InGa5P4As2 (P3m1)

This crystal was modelled from InAl5P4Sb2 (P3m1; itself made from AlP by substitution) by replacing Sb by As, then replacing Al by Ga.

How was it computed?
We optimised the atoms and lattice with plane-wave r2SCAN in our DFT code, keeping the symmetry. We then ran G0W0@PBEsol (VASP) on the result. For comparison we relaxed it with PBEsol (our DFT code).

Computing times, on virtual CPUs of a shared AMD EPYC server
Method | k-points | One run
r2SCAN (our DFT code) | 8×8×2 | 80 s on 1 CPU
PBEsol (our DFT code) | 8×8×2 | 43 s on 1 CPU
SCAN (GPAW) | 8×8×2 | not given
MS0 (VASP) | 8×8×2 | not given
r2SCAN50 (our DFT code) | 4×4×1 | 2.1 min on 1 CPU
HSE06 (our DFT code) | 8×8×2 | 82 s on 6 CPUs
G0W0@PBEsol (VASP) | 5×5×1 | not given
evGW0@r2SCAN (VASP) | 4×4×1 | not given
One run is the wall time to compute the 12-atom cell from scratch, at fixed geometry with those k-points, plus any analysis of its bands, orbitals and charges, which differs between methods. Semilocal runs correct the energies, forces and stresses of r2SCAN50 (our DFT code) for a coarse k-mesh, and a single run's time leaves them out.

The G0W0@PBEsol gap is rough, as its basis and k-mesh aren't fully converged. The formation energy's elemental references include orthorhombic P.

Where are the atoms?
The crystal is trigonal (P3m1). Its primitive cell in extended XYZ format, in Å:
12
Lattice="3.951 0 0 -1.9755 3.4217 0 0 0 19.4755" pbc="T T T"
Ga 0 0 0.07
Ga 0 2.281 3.183
Ga 1.976 1.141 6.477
Ga 0 0 9.592
Ga 1.976 1.141 16.433
P 0 2.281 0.823
P 0 0 7.226
P 0 2.281 10.345
P 0 0 17.18
In 0 2.281 12.891
As 1.976 1.141 4.027
As 1.976 1.141 13.999

What does the calculation predict?
Property | Method and value
Band gap (eV) | r2SCAN gives 0.85, G0W0@PBEsol gives 1.12, PBEsol gives 0.37
Formation energy (eV/atom) | r2SCAN gives −0.447, PBEsol gives −0.316
Volume per atom (Å³) | r2SCAN gives 21.94, PBEsol gives 21.78
Bulk modulus (GPa) | PBEsol gives 75

In r2SCAN the gap is direct; the valence edge is mainly As p; the conduction edge is mainly Ga s and P s. The self-consistent evGW0@r2SCAN in the program VASP gives a band gap of 1.41 eV. r2SCAN50 typically makes a semiconductor's gap 2.2 eV too wide. The hybrid r2SCAN50 in our DFT code disagrees on the band gap, giving 3.55 eV. Local-orbital optB88-vdW in the program CP2K has no result, as it failed a test of convergence.

What is known of its stability?
At 0 K, r2SCAN finds no imaginary vibration at the zone centre.